RuNi3SiGe (Pm)

RuNi3SiGe was modelled from RuNi3Ge2 (Pmc21) by replacing 50% of the Ge by Si in an ordered pattern.

We optimised the atoms and lattice with plane-wave r2SCAN in VASP, keeping the symmetry. For comparison we relaxed it with PBEsol (VASP) and the machine-learned potential PET-OMat-S.

Computing times, on virtual CPUs of a shared Intel Xeon server
Method | k-points | One run
r2SCAN (VASP) | 9×5×6 | not given
r2SCAN (GPAW) | 9×5×6 | 9.3 min on 8 CPUs
PBEsol (VASP) | 9×5×6 | not given
MS-PBEl (VASP) | 9×5×6 | not given
PET-OMat-S | n/a | under 1 s on 1 CPU
One run is the wall time to compute the 12-atom cell from scratch, at fixed geometry with those k-points, plus any analysis of its bands, orbitals and charges, which differs between methods.

The properties listed below are for a state with no moment on Ni. The density of states is a broadened average over interpolated bands, and can be 20% or more from the value at the Fermi level itself.

The crystal is monoclinic (Pm). Its primitive cell in extended XYZ format, in Å:
12
Lattice="3.6497 0 0 0 6.9865 0.0043 0 0.0036 5.6003" pbc="T T T"
Ni 0 0.472 0.077
Ni 0 6.5 2.708
Ni 0 2.133 3.354
Ni 0 4.866 0.628
Ni 1.825 1.293 1.708
Ni 1.825 5.695 4.584
Si 0 2.606 1.145
Si 1.825 6.105 1.212
Ge 0 4.41 3.942
Ge 1.825 0.876 4.019
Ru 1.825 3.046 5.213
Ru 1.825 3.935 2.339

Formation energy (eV/atom): r2SCAN gives −0.397, PBEsol gives −0.458, PET-OMat-S gives −0.385
Volume per atom (Å³): r2SCAN gives 11.90, PBEsol gives 11.78, PET-OMat-S gives 12.18
Bulk modulus (GPa): PET-OMat-S gives 191
Density of states within 0.4 eV of E_F (states/eV per atom): r2SCAN gives 0.61, PBEsol gives 0.63

It has no band gap in r2SCAN, and the states at the Fermi level are mainly Ni d and Ru d.

At 0 K, PET-OMat-S finds no imaginary vibration in a supercell of 48 atoms. Its r2SCAN energy of mixing from RuNi3Ge2 and RuNi3Si2 in the Pmc21 structure is +3 meV/atom.